Orthorhombic Ca8Zn6CdIn from first principles

Ca8Zn6CdIn was modelled from Ca4Zn3In (I4/mmm) by replacing 50% of the In by Cd in an ordered pattern.

How was it computed?
r2SCAN: meta-GGA DFT (VASP), gave the structure
PBEsol: plane-wave DFT (VASP), relaxed for itself
PET-MAD-S 1.6: machine-learned potential, relaxed for itself
N12: plane-wave DFT (VASP), at the r2SCAN geometry

Computing times, on virtual CPUs of a shared Intel Xeon server
Method | k-points | One run
r2SCAN (VASP) | 4×5×5 | 5.7 min on 16 CPUs
PBEsol (VASP) | 4×5×5 | 2.6 min on 12 CPUs
N12 (VASP) | 4×5×5 | 4.3 min on 6 CPUs
PET-MAD-S 1.6 | n/a | under 1 s on 1 CPU
One run is the wall time to compute the 16-atom cell from scratch, at fixed geometry with those k-points, plus any analysis of its bands, orbitals and charges, which differs between methods.

N12 is a nonseparable gradient functional of the Minnesota family, fitted to molecules and solids. The density of states is a broadened average over interpolated bands, and can be 20% or more from the value at the Fermi level itself. The k-mesh alone changes the proportions of a cell here by 3.0%, so axial ratios and single lattice constants are uncertain by about that much.

Where are the atoms?
data_Ca8Zn6CdIn
_symmetry_space_group_name_H-M 'Cmmm'
_symmetry_Int_Tables_number 65
_cell_length_a 7.447
_cell_length_b 14.893
_cell_length_c 7.333
_cell_angle_alpha 90
_cell_angle_beta 90
_cell_angle_gamma 90
loop_
_atom_site_label
_atom_site_fract_x
_atom_site_fract_y
_atom_site_fract_z
Ca1 0.2507 0.1285 0.25
Zn1 0 0 0
Zn2 0 0.5 0.5
Zn3 0 0.25 0
Zn4 0 0.2499 0.5
Cd1 0 0.5 0
In1 0 0 0.5

What does the calculation predict?
Property | r2SCAN | PBEsol | PET-MAD-S 1.6 | N12
Formation energy (eV/atom) | −0.287 | −0.261 | −0.298 | n/a
Volume per atom (Å³) | 25.42 | 24.52 | 25.42 | n/a
Bulk modulus (GPa) | n/a | n/a | 36 | n/a
Density of states within 0.4 eV of E_F (states/eV per atom) | 0.60 | 0.65 | n/a | 0.67

It has no band gap in r2SCAN, and the states at the Fermi level are mainly Ca d and Zn p.

What is known of its stability?
At 0 K, PET-MAD-S 1.6 finds no imaginary vibration at the zone centre.